Relaxed structures from a DFT study of Ta on C's site in SiC (F-43m)

They can include metastable forms and reference structures, such as a clean host or a free molecule. Learned potentials proposed many of the starting structures, and made any amorphous part.

A periodic cell (C35Si36Ta, charge +1), relaxed in r2SCAN:
72
Lattice="0 -4.3567 8.7134 8.7134 0 4.3567 -4.3567 8.7134 0" pbc="T T T"
C -1.078 3.264 1.075
Si 0.085 2.093 2.09
Si -2.167 4.34 2.184
Si 2.17 4.378 2.195
Si -0.006 6.521 2.2
Si 2.374 -0.193 2.605
C 1.103 3.261 3.247
C -1.07 1.087 3.266
C -1.093 5.429 3.282
C 3.252 5.453 3.283
C 1.085 7.62 3.275
C 1.048 -1.179 3.385
C 3.361 1.138 3.374
Si 3.932 8.527 4.169
Si -2.16 2.191 4.348
Si -0.002 4.329 4.347
Si -0.023 0.015 4.38
Si 4.42 0.008 4.416
Si 2.179 2.223 4.366
Si 6.516 2.213 4.364
Si 4.341 4.369 4.369
Si -2.176 6.476 4.418
Si 2.121 6.477 4.369
C 3.271 -1.081 5.448
C 1.079 1.135 5.421
C -1.093 3.272 5.45
C 5.476 1.106 5.484
C 3.264 3.288 5.465
C -3.294 5.425 5.482
C 1.053 5.42 5.458
C 5.435 5.442 5.47
C 3.165 7.536 5.495
Si -0.023 -2.163 6.526
Si 4.358 -2.163 6.538
Si 2.179 0.072 6.477
Si -0.012 2.195 6.536
Si 4.363 2.202 6.545
Si -2.198 4.35 6.509
Si 2.167 4.362 6.548
Si 6.536 0.011 6.572
Si 4.344 6.515 6.56
C 1.046 -0.975 7.528
C 5.437 -1.08 7.635
C -1.105 1.113 7.628
C 3.266 1.11 7.618
C -3.294 3.256 7.633
C 1.07 3.272 7.63
C 5.449 3.277 7.633
C 3.249 5.444 7.644
C -1.105 5.463 7.618
Si 2.36 -1.76 8.522
Si 6.524 -2.162 8.718
Si -0.024 0.026 8.716
Si 4.405 0.072 8.713
Si -2.203 2.137 8.734
Si 2.164 2.181 8.713
Si 0.015 4.37 8.714
Si 4.342 4.351 8.717
Ta 1.625 -3.819 9.265
C 5.403 -3.246 9.785
C 7.598 -1.073 9.813
C 3.35 -0.971 9.835
C 1.079 1.095 9.805
C 5.463 1.139 9.809
C -1.092 3.261 9.827
C 3.244 3.27 9.797
Si 2.111 4.356 10.838
Si 4.363 -2.148 10.902
Si 6.52 0.023 10.9
Si 4.331 2.183 10.888
C 7.504 -3.226 11.894
C 5.432 -1.059 11.992

A periodic cell (C35Si36Ta, charge -1), relaxed in r2SCAN:
72
Lattice="0 -4.3567 8.7134 8.7134 0 4.3567 -4.3567 8.7134 0" pbc="T T T"
C -1.055 3.25 1.072
Si 0.142 2.03 2.033
Si -2.148 4.328 2.179
Si 2.181 4.38 2.192
Si -0.014 6.528 2.188
Si 2.373 -0.058 2.539
C 1.122 3.242 3.233
C -1.042 1.078 3.253
C -1.083 5.421 3.277
C 3.253 5.447 3.283
C 1.081 7.615 3.278
C 1.092 -1.142 3.356
C 3.391 1.14 3.437
Si 3.881 8.485 4.119
Si -2.139 2.173 4.339
Si 0.006 4.316 4.337
Si -0.001 0.012 4.376
Si 4.43 0.001 4.439
Si 2.196 2.218 4.381
Si 6.527 2.21 4.355
Si 4.347 4.365 4.367
Si -2.16 6.493 4.398
Si 2.121 6.473 4.37
C 1.092 1.125 5.433
C -1.088 3.259 5.44
C 3.283 -1.09 5.456
C 5.502 1.101 5.486
C 3.274 3.292 5.475
C -3.291 5.436 5.458
C 1.055 5.403 5.451
C 5.44 5.428 5.471
C 3.155 7.517 5.494
Si -0.006 -2.17 6.54
Si 2.192 0.05 6.494
Si -0.009 2.187 6.535
Si 4.375 2.195 6.539
Si -2.192 4.363 6.484
Si 2.171 4.366 6.55
Si -0.002 6.529 6.542
Si 6.557 0.005 6.568
Si 4.365 6.534 6.553
C 5.446 -1.08 7.629
C 1.082 -1.003 7.562
C -1.097 1.101 7.62
C 3.275 1.111 7.609
C -3.309 3.214 7.583
C 1.066 3.274 7.629
C 5.464 3.269 7.632
C -1.098 5.459 7.599
C 3.26 5.451 7.636
Si 2.352 -1.839 8.639
Si 6.53 -2.165 8.718
Si -0.008 0.018 8.716
Si 4.409 0.078 8.702
Si -2.195 2.12 8.736
Si 2.163 2.177 8.703
Si -0.006 4.386 8.723
Si 4.347 4.355 8.708
Ta 1.604 -3.951 9.145
C 5.4 -3.24 9.778
C 7.618 -1.078 9.81
C 3.368 -0.925 9.834
C 1.083 1.095 9.805
C 5.476 1.129 9.794
C -1.078 3.245 9.826
C 3.242 3.268 9.778
Si 2.103 4.355 10.828
Si 4.331 -2.161 10.89
Si 6.527 0.018 10.891
Si 4.326 2.169 10.869
C 7.481 -3.228 11.866
C 5.436 -1.064 11.985

A periodic cell (C35Si36Ta, charge -1, atomic moments summing to 0.8 μB), relaxed in r2SCAN:
72
Lattice="0 -4.3567 8.7134 8.7134 0 4.3567 -4.3567 8.7134 0" pbc="T T T"
C -1.06 3.249 1.07
Si 0.157 2.019 2.021
Si -2.156 4.331 2.182
Si 2.175 4.38 2.193
Si -0.015 6.526 2.204
Si 2.329 -0.145 2.59
C 1.11 3.245 3.228
C -1.048 1.081 3.252
C -1.093 5.421 3.288
C 3.247 5.457 3.283
C 1.078 7.619 3.279
C 1.058 -1.177 3.418
C 3.362 1.132 3.406
Si 3.959 8.573 4.217
Si -2.147 2.181 4.34
Si 0.001 4.315 4.339
Si -0.02 0.01 4.39
Si 4.414 0.008 4.423
Si 2.183 2.224 4.368
Si 6.511 2.213 4.359
Si 4.336 4.374 4.37
Si -2.174 6.481 4.426
Si 2.116 6.486 4.367
C 1.079 1.142 5.423
C -1.094 3.267 5.447
C 1.052 5.411 5.445
C 3.274 -1.079 5.456
C 5.478 1.109 5.489
C 3.26 3.294 5.471
C -3.302 5.427 5.48
C 5.43 5.433 5.479
C 3.135 7.536 5.487
Si 4.359 -2.166 6.541
Si 2.181 0.078 6.483
Si -0.019 2.196 6.541
Si 4.363 2.205 6.545
Si -2.209 4.357 6.502
Si 2.163 4.373 6.55
Si -0.017 -2.173 6.563
Si 6.539 0.009 6.571
Si 4.354 6.555 6.551
C 1.05 -0.944 7.529
C 5.441 -1.075 7.637
C -1.114 1.12 7.632
C 3.267 1.121 7.617
C -3.315 3.235 7.607
C 1.063 3.276 7.632
C 5.454 3.275 7.636
C -1.086 5.482 7.593
C 3.251 5.455 7.639
Si 2.312 -1.784 8.56
Si 6.524 -2.158 8.725
Si -0.024 0.035 8.715
Si 4.397 0.073 8.708
Si -2.22 2.141 8.746
Si 2.157 2.183 8.714
Si 0.012 4.386 8.725
Si 4.34 4.359 8.716
Ta 1.727 -3.919 9.164
C 5.404 -3.239 9.789
C 7.6 -1.076 9.827
C 3.345 -0.947 9.825
C 1.078 1.097 9.812
C 5.465 1.136 9.8
C -1.072 3.24 9.85
C 3.236 3.274 9.792
Si 2.104 4.358 10.847
Si 4.327 -2.156 10.893
Si 6.512 0.025 10.901
Si 4.332 2.188 10.886
C 7.475 -3.234 11.897
C 5.419 -1.059 11.989

A periodic cell (C35Si36Ta, atomic moments summing to 0.4 μB), relaxed in r2SCAN:
72
Lattice="0 -4.3567 8.7134 8.7134 0 4.3567 -4.3567 8.7134 0" pbc="T T T"
C -1.067 3.258 1.076
Si 0.12 2.057 2.059
Si -2.159 4.336 2.184
Si 2.172 4.382 2.197
Si -0.014 6.53 2.198
Si 2.367 -0.113 2.578
C 1.11 3.253 3.242
C -1.057 1.085 3.261
C -1.091 5.428 3.282
C 3.248 5.454 3.286
C 1.08 7.621 3.28
C 1.068 -1.157 3.374
C 3.377 1.143 3.416
Si 3.894 8.511 4.145
Si -2.152 2.186 4.344
Si 0 4.324 4.343
Si -0.015 0.016 4.381
Si 4.423 0.008 4.432
Si 2.185 2.225 4.377
Si 6.518 2.215 4.362
Si 4.341 4.372 4.371
Si -2.17 6.489 4.409
Si 2.116 6.477 4.372
C 1.083 1.134 5.431
C -1.094 3.269 5.448
C 3.274 -1.083 5.456
C 5.488 1.106 5.49
C 3.267 3.295 5.474
C -3.296 5.434 5.473
C 1.048 5.414 5.457
C 5.436 5.439 5.473
C 3.153 7.527 5.498
Si -0.018 -2.162 6.538
Si 4.352 -2.171 6.545
Si 2.183 0.063 6.49
Si -0.013 2.195 6.539
Si 4.367 2.202 6.546
Si -2.2 4.358 6.499
Si 6.544 0.01 6.574
Si 2.166 4.368 6.552
Si 4.351 6.529 6.561
C 1.061 -0.984 7.548
C 5.438 -1.077 7.635
C -1.104 1.112 7.627
C 3.268 1.115 7.616
C -3.311 3.237 7.61
C 1.065 3.277 7.632
C 5.454 3.277 7.636
C -1.106 5.465 7.613
C 3.251 5.451 7.644
Si 2.344 -1.8 8.591
Si 6.522 -2.159 8.722
Si -0.019 0.025 8.719
Si 4.403 0.077 8.71
Si -2.204 2.133 8.736
Si 2.16 2.182 8.709
Si 0.002 4.38 8.72
Si 4.341 4.356 8.715
Ta 1.61 -3.895 9.196
C 5.394 -3.239 9.784
C 7.605 -1.072 9.815
C 3.356 -0.941 9.838
C 1.077 1.099 9.809
C 5.466 1.137 9.803
C -1.088 3.258 9.832
C 3.238 3.272 9.79
Si 2.102 4.36 10.835
Si 4.341 -2.15 10.901
Si 6.52 0.024 10.899
Si 4.324 2.18 10.881
C 7.484 -3.222 11.878
C 5.431 -1.057 11.991

A periodic cell (C35Si36Ta, charge +2, atomic moments summing to 0.6 μB), relaxed in r2SCAN:
72
Lattice="0 -4.3567 8.7134 8.7134 0 4.3567 -4.3567 8.7134 0" pbc="T T T"
Si 0.083 0.093 0.09
C -1.197 3.36 1.05
Ta 1.741 1.728 1.739
Si -2.242 4.417 2.185
Si 0.06 6.487 2.186
Si 2.322 -0.422 2.326
Si -0.413 2.322 2.309
C 1.079 3.276 3.248
C -1.197 1.059 3.346
C 3.272 1.064 3.261
C -1.09 5.447 3.272
C 3.277 5.458 3.274
C 1.111 7.617 3.268
C 1.045 -1.194 3.358
Si 6.51 2.181 4.34
Si -0.02 -0.007 4.368
Si 4.377 -0.029 4.359
Si 2.177 2.187 4.417
Si -0.019 4.36 4.364
Si 4.35 4.363 4.353
Si -2.181 6.482 4.421
Si 2.211 6.556 4.362
C 3.273 -1.096 5.447
C 1.075 1.105 5.414
C 5.439 1.09 5.44
C -1.094 3.257 5.442
C 3.275 3.271 5.44
C 1.127 5.436 5.408
C 5.411 5.472 5.442
C -3.275 5.416 5.479
C 3.282 7.653 5.473
Si -0.028 -2.178 6.514
Si 6.511 -0.013 6.535
Si 2.187 0.052 6.482
Si -0.008 2.179 6.532
Si 4.364 2.184 6.533
Si -2.178 4.327 6.535
Si 2.178 4.351 6.532
Si 0.058 6.528 6.486
Si 4.317 6.521 6.542
C 1.052 -1.007 7.515
C -0.999 5.401 7.532
C 5.439 -1.101 7.621
C -1.096 1.081 7.603
C 3.268 1.097 7.61
C 1.096 3.253 7.612
C 5.433 3.277 7.63
C 3.25 5.43 7.627
C -3.247 3.284 7.657
Si 2.321 -2.037 8.3
Si 6.534 -2.185 8.702
Si -0.01 0.016 8.693
Si 4.362 0.011 8.684
Si -2.181 2.154 8.695
Si 2.191 2.185 8.705
Si 0.032 4.336 8.707
Si 4.342 4.355 8.725
Si 6.472 2.185 8.763
C 5.465 -3.286 9.8
C 3.271 -1.103 9.779
C 7.6 -1.094 9.791
C 1.111 1.066 9.78
C 5.405 1.086 9.834
C -1 3.159 9.766
C 3.268 3.264 9.813
Si 4.44 -2.191 10.876
Si 6.525 0 10.882
Si 2.194 0.075 10.881
Si 4.356 2.203 10.918
Si 2.21 4.354 10.912
C 7.64 -3.24 12.005
C 5.43 -1.082 11.975

A periodic cell (C35Si36Ta, charge +3), relaxed in r2SCAN:
72
Lattice="0 -4.3567 8.7134 8.7134 0 4.3567 -4.3567 8.7134 0" pbc="T T T"
Si 0.061 0.069 0.066
C -1.198 3.349 1.053
Ta 1.873 1.872 1.877
Si 2.245 -0.412 2.249
Si -0.416 2.243 2.234
Si -2.241 4.406 2.189
Si 0.049 6.489 2.188
C 1.049 -1.195 3.347
C -1.202 1.058 3.338
C 3.275 1.074 3.265
C 1.09 3.28 3.257
C -1.091 5.44 3.268
C 3.287 5.474 3.283
C 1.108 7.617 3.264
Si 6.507 2.181 4.339
Si -0.022 -0.01 4.364
Si 4.381 -0.043 4.365
Si -0.032 4.368 4.372
Si 4.356 4.366 4.359
Si -2.181 6.479 4.411
Si 2.206 6.56 4.365
Si 2.186 2.192 4.474
C 3.269 -1.098 5.438
C 1.071 1.101 5.425
C 5.432 1.089 5.434
C -1.092 3.252 5.44
C 1.126 5.433 5.407
C 5.416 5.467 5.443
C 3.282 3.28 5.457
C -3.277 5.416 5.47
C 3.287 7.658 5.474
Si -0.03 -2.179 6.5
Si 2.188 0.04 6.484
Si 6.499 -0.018 6.534
Si -0.01 2.179 6.538
Si 4.366 2.182 6.541
Si -2.178 4.325 6.521
Si 2.176 4.356 6.54
Si 0.047 6.528 6.482
Si 4.317 6.51 6.543
C 1.053 -1.019 7.512
C -1.007 5.403 7.527
C 5.434 -1.105 7.619
C -1.094 1.078 7.605
C 3.263 1.093 7.609
C 1.093 3.256 7.613
C 5.432 3.274 7.631
C 3.25 5.431 7.627
C -3.242 3.29 7.66
Si 2.24 -2.12 8.302
Si 6.538 -2.184 8.697
Si -0.01 0.011 8.693
Si 4.368 0.018 8.671
Si -2.179 2.145 8.693
Si 2.19 2.188 8.702
Si 0.028 4.335 8.705
Si 4.342 4.352 8.722
Si 6.472 2.185 8.756
C 5.472 -3.288 9.797
C 3.274 -1.098 9.787
C 7.599 -1.092 9.787
C 1.106 1.075 9.778
C 5.404 1.081 9.833
C -1.011 3.16 9.771
C 3.269 3.264 9.812
Si 4.49 -2.184 10.882
Si 6.532 0.003 10.879
Si 2.202 0.129 10.889
Si 4.361 2.208 10.912
Si 2.212 4.349 10.909
C 7.645 -3.24 12.008
C 5.442 -1.073 11.979

A periodic cell (C35Si36Ta, charge +4, atomic moments summing to 0.6 μB), relaxed in r2SCAN:
72
Lattice="0 -4.3567 8.7134 8.7134 0 4.3567 -4.3567 8.7134 0" pbc="T T T"
Si 0.024 0.058 0.026
C -1.185 3.342 1.058
Ta 1.877 1.899 1.885
Si -0.412 2.225 2.237
Si -2.235 4.405 2.191
Si 0.055 6.495 2.196
Si 2.337 -0.431 2.341
C 1.046 -1.164 3.336
C -1.201 1.055 3.343
C 3.271 1.073 3.261
C 1.09 3.27 3.26
C -1.09 5.449 3.269
C 3.29 5.474 3.287
C 1.108 7.625 3.266
Si 6.509 2.185 4.342
Si -0.025 0.001 4.38
Si 4.399 -0.039 4.387
Si -0.033 4.377 4.38
Si 4.362 4.368 4.365
Si -2.173 6.484 4.42
Si 2.205 6.561 4.366
Si 2.184 2.195 4.503
C 3.27 -1.092 5.445
C 1.07 1.1 5.44
C 5.439 1.098 5.442
C -1.088 3.253 5.44
C 1.128 5.438 5.41
C 5.423 5.47 5.445
C 3.289 3.283 5.462
C -3.279 5.426 5.467
C 3.287 7.663 5.476
Si -0.031 -2.173 6.5
Si 2.189 0.039 6.5
Si 6.499 -0.017 6.541
Si -0.01 2.184 6.548
Si 4.37 2.187 6.549
Si -2.176 4.327 6.515
Si 2.18 4.364 6.543
Si 0.05 6.529 6.488
Si 4.324 6.516 6.537
C 1.054 -1.03 7.53
C -1.008 5.401 7.527
C 5.434 -1.104 7.624
C -1.094 1.085 7.613
C 3.265 1.095 7.614
C 1.097 3.262 7.613
C 5.44 3.278 7.634
C 3.258 5.44 7.625
C -3.243 3.295 7.656
Si 2.244 -2.136 8.311
Si 6.545 -2.178 8.696
Si -0.011 0.011 8.696
Si 4.374 0.027 8.671
Si -2.183 2.15 8.697
Si 2.195 2.197 8.699
Si 0.039 4.346 8.699
Si 4.344 4.357 8.718
Si 6.474 2.186 8.758
C 5.478 -3.283 9.792
C 3.27 -1.106 9.787
C 7.601 -1.088 9.791
C 1.1 1.087 9.776
C 5.407 1.083 9.836
C -1.021 3.189 9.767
C 3.271 3.268 9.81
Si 4.511 -2.179 10.879
Si 6.536 0.009 10.883
Si 2.2 0.153 10.889
Si 4.36 2.209 10.905
Si 2.212 4.349 10.901
C 7.634 -3.232 11.997
C 5.445 -1.069 11.984

A periodic cell (C71Si72Ta, charge +1), relaxed in r2SCAN:
144
Lattice="-8.7134 -6.535 6.535 -8.7134 -6.535 -6.535 8.7134 -6.535 6.535" pbc="T T T"
Si -6.341 -6.725 -3.951
C -7.652 -7.72 -3.161
C -5.345 -5.413 -3.161
Si -13.057 -10.869 -2.19
Si -10.883 -8.708 -2.178
Si -6.529 -8.779 -2.113
Si -4.291 -6.543 -2.113
C -14.147 -11.965 -1.098
C -5.438 -11.98 -1.082
C -11.968 -9.793 -1.09
C -7.627 -9.837 -1.053
C -3.273 -9.794 -1.092
C -9.803 -7.626 -1.076
C -5.439 -7.633 -1.075
C -3.235 -5.443 -1.05
Si -13.018 -13.064 0.006
Si -4.351 -13.068 0.001
Si -10.881 -10.887 -0.004
Si -6.53 -10.905 0.017
Si -2.191 -10.873 -0.003
Si -8.714 -8.719 0.009
Si -4.349 -8.716 0.014
Si -0.011 -8.692 -0.004
Si -6.537 -6.541 0.005
Si -2.161 -6.535 0.022
Si -4.368 -4.373 0.01
Si -0.003 -4.367 0.002
Si -2.237 -2.244 -0.004
Ta -15.779 -12.534 0.534
C -14.146 -14.168 1.102
C -5.439 -14.151 1.09
C -11.972 -11.974 1.095
C -7.624 -11.981 1.088
C -3.258 -11.981 1.088
C -9.805 -9.804 1.091
C -5.442 -9.804 1.097
C -1.065 -9.819 1.068
C -7.625 -7.628 1.092
C -3.255 -7.631 1.098
C 1.096 -7.624 1.087
C -5.452 -5.459 1.094
C -1.077 -5.448 1.105
C -3.295 -3.301 1.1
C 1.085 -3.275 1.097
C -1.188 -1.186 1.123
Si 0.102 -10.987 2.082
Si -13.057 -15.259 2.199
Si -10.882 -13.073 2.182
Si -6.53 -13.051 2.165
Si -2.191 -13.072 2.196
Si -13.042 -10.881 2.189
Si -8.716 -10.895 2.175
Si -4.347 -10.889 2.18
Si -10.887 -8.709 2.172
Si -6.538 -8.719 2.178
Si -2.152 -8.732 2.173
Si 2.186 -8.692 2.196
Si -4.349 -6.539 2.178
Si 0.01 -6.537 2.186
Si -2.178 -4.365 2.186
Si 2.182 -4.366 2.185
Si -0.006 -2.205 2.191
C -7.628 -14.121 3.233
C -11.969 -14.159 3.276
C -3.272 -14.161 3.275
C -9.805 -11.978 3.265
C -5.441 -11.973 3.265
C -1.065 -12.002 3.25
C -11.97 -9.794 3.275
C -7.63 -9.802 3.268
C -3.253 -9.805 3.264
C 1.117 -9.82 3.25
C -9.805 -7.62 3.257
C -5.442 -7.63 3.27
C -1.077 -7.632 3.265
C 3.274 -7.609 3.273
C -3.268 -5.45 3.273
C 1.095 -5.447 3.275
C -1.09 -3.278 3.278
C 3.268 -3.276 3.276
Si -6.529 -15.182 4.29
Si -2.152 -10.897 4.338
Si -8.733 -8.723 4.346
Si 0.018 -8.729 4.341
Si -6.539 -6.526 4.307
Si -10.884 -15.247 4.361
Si -8.715 -13.06 4.351
Si -4.348 -13.056 4.353
Si -0.011 -13.073 4.377
Si -10.888 -10.897 4.36
Si -6.538 -10.893 4.351
Si 2.186 -10.874 4.378
Si -4.347 -8.718 4.351
Si 4.352 -8.713 4.356
Si -2.169 -6.541 4.351
Si 2.185 -6.531 4.366
Si 0.002 -4.368 4.367
Si 4.358 -4.359 4.359
C -7.653 -16.23 5.348
C -9.804 -14.145 5.444
C -5.438 -14.144 5.437
C -7.625 -11.978 5.442
C -3.254 -11.971 5.438
C 1.096 -11.983 5.446
C -9.805 -9.812 5.448
C -5.442 -9.8 5.44
C -1.077 -9.804 5.437
C -7.636 -7.632 5.436
C -3.265 -7.629 5.441
C 1.095 -7.626 5.442
C 5.443 -7.629 5.439
C -1.09 -5.453 5.447
C 3.275 -9.796 5.46
Si -6.339 -17.015 6.342
Si 8.309 -6.725 6.342
Si -4.29 -15.182 6.526
Si -6.537 -13.065 6.529
Si -2.161 -13.047 6.534
Si -4.349 -10.892 6.53
Si 0.011 -10.883 6.532
Si -6.539 -8.761 6.542
Si -2.169 -8.718 6.529
Si 2.185 -8.703 6.537
Si 0.004 -6.539 6.531
C -3.235 -14.119 7.627
C -5.452 -11.976 7.611
C -1.076 -11.965 7.621
C -3.268 -9.797 7.62
C 1.096 -9.793 7.621
C -1.091 -7.622 7.617
C -5.344 -16.229 7.658
Si -4.368 -13.059 8.698
Si -0.003 -13.067 8.702
Si -2.178 -10.884 8.704
Si 2.182 -10.883 8.703
Si 0.002 -8.702 8.701
Si 4.359 -8.709 8.709
C -3.295 -11.969 9.769
C 1.086 -11.972 9.794
C -1.091 -9.79 9.791
C 3.268 -9.793 9.792
Si -2.236 -13.072 10.825
Si -0.006 -10.877 10.863
C -1.189 -11.945 11.882

A periodic cell (C71Si72Ta, atomic moments summing to 0.3 μB), relaxed in r2SCAN:
144
Lattice="-8.7134 -6.535 6.535 -8.7134 -6.535 -6.535 8.7134 -6.535 6.535" pbc="T T T"
Si -6.316 -6.743 -3.92
C -9.801 -9.809 -3.259
C -7.652 -7.729 -3.15
C -5.331 -5.41 -3.146
Si -13.062 -10.874 -2.18
Si -8.711 -10.901 -2.168
Si -10.883 -8.707 -2.178
Si -8.721 -6.54 -2.159
Si -6.526 -8.779 -2.111
Si -4.287 -6.542 -2.107
C -14.145 -11.965 -1.097
C -5.435 -11.982 -1.08
C -11.968 -9.792 -1.089
C -3.277 -9.789 -1.09
C -9.801 -7.626 -1.075
C -5.438 -7.631 -1.069
C -7.624 -9.839 -1.049
C -3.233 -5.44 -1.043
Si -13.015 -13.061 0.01
Si -10.882 -10.886 -0.003
Si -6.528 -10.907 0.018
Si -2.196 -10.87 -0.006
Si -8.711 -8.719 0.01
Si -4.349 -8.713 0.017
Si -0.012 -8.685 -0.007
Si -6.535 -6.539 0.008
Si -2.161 -6.532 0.027
Si -4.363 -4.369 0.016
Si -0.003 -4.366 0.003
Si -2.227 -2.234 -0.004
Ta -15.732 -12.598 0.537
C -5.436 -14.151 1.091
C -11.97 -11.97 1.099
C -7.624 -11.981 1.088
C -3.258 -11.981 1.09
C -9.804 -9.802 1.091
C -5.441 -9.805 1.098
C -1.057 -9.826 1.063
C -7.623 -7.626 1.095
C -3.251 -7.632 1.103
C 1.095 -7.618 1.087
C -5.45 -5.457 1.099
C -1.075 -5.447 1.108
C -3.288 -3.295 1.103
C 1.084 -3.279 1.101
C -1.177 -1.169 1.11
Si 0.132 -11.013 2.055
Si -13.053 -15.262 2.208
Si -4.353 -15.245 2.178
Si -10.882 -13.072 2.183
Si -6.529 -13.052 2.163
Si -2.184 -13.072 2.194
Si -13.054 -10.879 2.183
Si -8.715 -10.893 2.174
Si -4.344 -10.888 2.18
Si -10.891 -8.708 2.172
Si -6.536 -8.718 2.181
Si -2.143 -8.739 2.171
Si 2.185 -8.693 2.19
Si -4.348 -6.54 2.184
Si 0.013 -6.536 2.189
Si -2.177 -4.364 2.189
Si 2.182 -4.368 2.186
Si -0.003 -2.193 2.186
C -7.627 -14.116 3.228
C -1.055 -12.002 3.244
C 1.12 -9.824 3.243
C -5.446 -16.326 3.262
C -11.963 -14.158 3.281
C -3.269 -14.159 3.274
C -9.807 -11.975 3.265
C -5.44 -11.972 3.264
C -11.973 -9.794 3.272
C -7.63 -9.802 3.268
C -3.249 -9.807 3.264
C -9.807 -7.621 3.257
C -5.442 -7.63 3.275
C -1.075 -7.634 3.266
C 3.274 -7.611 3.27
C -3.267 -5.449 3.277
C 1.097 -5.448 3.28
C 3.268 -3.283 3.28
Si -8.719 -17.415 4.348
Si -6.53 -15.173 4.291
Si -8.717 -13.061 4.348
Si -6.537 -10.89 4.35
Si -2.142 -10.897 4.333
Si 0.022 -8.735 4.336
Si -6.545 -6.519 4.318
Si -10.882 -15.247 4.362
Si -4.345 -13.054 4.353
Si -10.891 -10.894 4.361
Si 2.189 -10.873 4.376
Si -8.73 -8.719 4.352
Si -4.344 -8.72 4.352
Si 4.352 -8.714 4.356
Si -2.17 -6.542 4.353
Si 2.187 -6.533 4.367
Si 4.361 -4.363 4.359
C -7.658 -16.202 5.341
C -9.808 -14.14 5.446
C -5.437 -14.138 5.433
C -7.628 -11.975 5.437
C -3.248 -11.969 5.436
C 1.099 -11.983 5.446
C -9.804 -9.812 5.448
C -5.439 -9.801 5.441
C -1.073 -9.804 5.438
C -7.637 -7.639 5.432
C -3.265 -7.63 5.444
C 1.096 -7.63 5.443
C 5.442 -7.631 5.439
C -1.09 -5.453 5.447
C 3.276 -9.797 5.462
Si 8.336 -6.668 6.347
Si -6.401 -17.043 6.353
Si -4.302 -15.188 6.523
Si -6.539 -13.063 6.524
Si -2.161 -13.049 6.533
Si -4.345 -10.891 6.53
Si 0.014 -10.885 6.533
Si -6.539 -8.767 6.546
Si -2.169 -8.72 6.53
Si 2.188 -8.704 6.54
Si 0.005 -6.54 6.531
Si 4.366 -6.536 6.537
C -5.362 -16.237 7.642
C -3.24 -14.123 7.622
C -5.454 -11.975 7.606
C -1.076 -11.966 7.621
C -3.264 -9.8 7.624
C 1.097 -9.793 7.624
C -1.091 -7.622 7.617
C -5.415 -7.65 7.65
Si -4.369 -13.06 8.691
Si -0.003 -13.065 8.706
Si -2.176 -10.886 8.706
Si 2.18 -10.884 8.71
Si 0.001 -8.703 8.704
C -3.299 -11.973 9.762
C 1.082 -11.969 9.8
C -1.089 -9.793 9.793
Si -2.244 -13.072 10.824
C -1.219 -11.942 11.875
